Relaxed structures: NbW2MoS8

The amount of P in NbW2MoS8 was varied, by putting it in place of one S atom (site 6 of 8) in cells of 24 and 12 atoms. In each cell the atoms and the lattice relaxed.

NbW2MoS8 (Cm), relaxed in PBE+D3(BJ) (VASP):
{"group": "Cm", "cell": {"a": 24.566, "b": 3.191, "c": 5.53, "beta": 103.0}, "sites": [["Mo", "2a", 0.125, 0, 0.7925], ["Nb", "2a", 0.375, 0.5, 0.2039], ["S", "2a", 0.0601, 0.5, 0.8936], ["S", "2a", 0.0601, 0, 0.3931], ["S", "2a", 0.1899, 0, 0.523], ["S", "2a", 0.1899, 0.5, 0.0232], ["S", "2a", 0.3084, 0, 0.9711], ["S", "2a", 0.3099, 0.5, 0.4812], ["S", "2a", 0.4401, 0.5, 0.6114], ["S", "2a", 0.4416, 0, 0.1042], ["W", "2a", 0.125, 0.5, 0.2905], ["W", "2a", 0.375, 0, 0.7123]]}

P substituting for S (site 6 of 8) in NbW2MoS8 (Cm), 6.25% P, relaxed in r2SCAN+D3(BJ) (VASP):
24
Lattice="-0.0019 6.4433 -0.0008 1.1535 3.222 -5.4697 -12.4004 1.6144 0.2065" pbc="T T T"
S -6.586 6.446 -5.187
S -6.569 9.667 -5.186
S -0.481 4.835 -4.884
P -0.478 8.057 -4.882
Mo -2.171 3.223 -4.291
Mo -2.171 6.445 -4.292
W -8.496 6.445 -3.732
W -8.484 9.667 -3.743
S -10.19 8.067 -3.15
S -10.189 4.823 -3.15
S -4.058 3.208 -2.768
S -4.059 6.46 -2.769
S -7.181 4.834 -2.508
S -7.183 8.058 -2.508
S -1.063 3.227 -2.145
S -1.063 6.443 -2.146
W -2.743 1.612 -1.545
W -2.751 4.834 -1.546
Nb -9.082 4.845 -0.949
Nb -9.084 8.045 -0.948
S -10.811 3.223 -0.365
S -10.828 6.445 -0.357
S -4.63 1.612 -0.065
S -4.634 4.834 -0.048

P substituting for S (site 6 of 8) in NbW2MoS8 (Cm), 6.25% P, relaxed in PBE+D3(BJ) (VASP):
24
Lattice="-0.0021 6.3934 -0.0006 1.1421 3.1968 -5.4268 -12.1275 1.6023 0.2369" pbc="T T T"
S -6.379 6.397 -5.12
S -6.369 9.593 -5.122
S -0.411 4.797 -4.83
P -0.384 7.994 -4.826
Mo -2.111 3.199 -4.248
Mo -2.111 6.394 -4.248
W -8.303 6.396 -3.677
W -8.287 9.593 -3.678
S -10.012 4.785 -3.108
S -10.012 8.007 -3.109
S -4.01 3.185 -2.748
S -4.011 6.407 -2.749
S -6.965 4.802 -2.455
S -6.968 7.992 -2.456
S -0.985 3.201 -2.118
S -0.986 6.392 -2.118
W -2.682 1.6 -1.526
W -2.686 4.797 -1.528
Nb -8.883 4.802 -0.927
Nb -8.884 7.99 -0.926
S -10.625 3.199 -0.346
S -10.636 6.396 -0.33
S -4.577 1.6 -0.054
S -4.574 4.796 -0.039

P substituting for S (site 6 of 8) in NbW2MoS8 (Cm), 12.5% P, relaxed in r2SCAN+D3(BJ) (VASP):
12
Lattice="0 3.2274 0 -1.0872 0 5.5021 12.2472 -1.6137 -0.0894" pbc="T T T"
S 4.601 1.614 0.153
P 10.682 0 0.355
Mo 9.023 1.614 1.004
W 2.722 1.614 1.641
S 1.031 0 2.244
S 7.121 1.614 2.541
S 4.033 0 2.861
S 10.126 1.614 3.147
W 8.453 0 3.739
Nb 2.143 0 4.444
S 0.416 1.614 5.068
S 6.608 0 5.278

P substituting for S (site 6 of 8) in NbW2MoS8 (Cm), 12.5% P, relaxed in PBE+D3(BJ) (VASP):
12
Lattice="0 3.2013 0 -1.053 0 5.4539 11.9531 -1.6006 -0.0707" pbc="T T T"
S 4.537 1.601 0.173
P 10.516 0 0.345
Mo 8.818 1.601 0.98
W 2.655 1.601 1.658
S 0.95 0 2.248
S 6.91 1.601 2.5
S 3.989 0 2.87
S 9.937 1.601 3.107
W 8.251 0 3.702
Nb 2.081 0 4.427
S 0.344 1.601 5.057
S 6.411 0 5.233
